Relaxed structures: YFe2GeP

One point defect at a time was put into YFe2GeP: Fe-on-P antisite; Ge-on-P antisite; Y vacancy. The perfect cell has 25 atoms. Its lattice was held, and the atoms relaxed.

A neutral Fe-on-P antisite in YFe2GeP (I4mm), 25-atom cell, spin-polarized, relaxed in r2SCAN (doubtful):
{"group": "I4", "cell": {"a": 8.719, "c": 9.656}, "sites": [["Fe", "2a", 0, 0, 0.7778], ["Fe", "4b", 0, 0.5, 0.158], ["Fe", "8c", 0.0989, 0.2025, 0.656], ["Fe", "8c", 0.0996, 0.1968, 0.1611], ["Ge", "2a", 0, 0, 0.02], ["Ge", "8c", 0.1041, 0.6966, 0.5234], ["P", "8c", 0.097, 0.6999, 0.2694], ["Y", "2a", 0, 0, 0.4067], ["Y", "8c", 0.1018, 0.6976, 0.8992]]}

A neutral Fe-on-P antisite in YFe2GeP (I4mm), 25-atom cell, spin-polarized, relaxed in PBEsol:
{"group": "I4", "cell": {"a": 8.659, "c": 9.599}, "sites": [["Fe", "2a", 0, 0, 0.7766], ["Fe", "4b", 0, 0.5, 0.1598], ["Fe", "8c", 0.0987, 0.1985, 0.6584], ["Fe", "8c", 0.0989, 0.199, 0.1616], ["Ge", "2a", 0, 0, 0.0221], ["Ge", "8c", 0.1019, 0.6978, 0.5282], ["P", "8c", 0.1007, 0.6997, 0.2625], ["Y", "2a", 0, 0, 0.4021], ["Y", "8c", 0.1006, 0.6988, 0.8986]]}

A neutral Ge-on-P antisite in YFe2GeP (I4mm), 25-atom cell, relaxed in r2SCAN:
{"group": "I4", "cell": {"a": 8.719, "c": 9.656}, "sites": [["Fe", "4b", 0, 0.5, 0.1598], ["Fe", "8c", 0.1001, 0.1996, 0.1618], ["Fe", "8c", 0.1031, 0.2067, 0.6552], ["Ge", "2a", 0, 0, 0.0345], ["Ge", "2a", 0, 0, 0.7693], ["Ge", "8c", 0.101, 0.6991, 0.531], ["P", "8c", 0.0991, 0.6997, 0.2615], ["Y", "2a", 0, 0, 0.401], ["Y", "8c", 0.1003, 0.6978, 0.8988]]}

A neutral Ge-on-P antisite in YFe2GeP (I4mm), 25-atom cell, relaxed in PBEsol:
{"group": "I4", "cell": {"a": 8.659, "c": 9.599}, "sites": [["Fe", "4b", 0, 0.5, 0.1599], ["Fe", "8c", 0.1002, 0.1999, 0.1622], ["Fe", "8c", 0.103, 0.2066, 0.6548], ["Ge", "2a", 0, 0, 0.0334], ["Ge", "2a", 0, 0, 0.7706], ["Ge", "8c", 0.1011, 0.6989, 0.5284], ["P", "8c", 0.0993, 0.6995, 0.2635], ["Y", "2a", 0, 0, 0.401], ["Y", "8c", 0.1002, 0.6981, 0.8992]]}

A neutral Y vacancy in YFe2GeP (I4mm), 25-atom cell, relaxed in r2SCAN:
{"group": "I4", "cell": {"a": 8.719, "c": 9.656}, "sites": [["Fe", "4b", 0, 0.5, 0.4579], ["Fe", "8c", 0.0995, 0.1997, 0.4643], ["Fe", "8c", 0.1002, 0.2, 0.9574], ["Ge", "2a", 0, 0, 0.8311], ["Ge", "8c", 0.0985, 0.706, 0.3306], ["P", "2a", 0, 0, 0.5636], ["P", "8c", 0.0991, 0.7006, 0.0604], ["Y", "8c", 0.1006, 0.6971, 0.6994]]}

A neutral Y vacancy in YFe2GeP (I4mm), 25-atom cell, relaxed in PBEsol:
{"group": "I4", "cell": {"a": 8.659, "c": 9.599}, "sites": [["Fe", "4b", 0, 0.5, 0.4577], ["Fe", "8c", 0.0996, 0.1999, 0.4645], ["Fe", "8c", 0.1005, 0.2002, 0.9578], ["Ge", "2a", 0, 0, 0.8293], ["Ge", "8c", 0.0982, 0.7067, 0.328], ["P", "2a", 0, 0, 0.5653], ["P", "8c", 0.0987, 0.7008, 0.0623], ["Y", "8c", 0.0997, 0.6974, 0.6995]]}
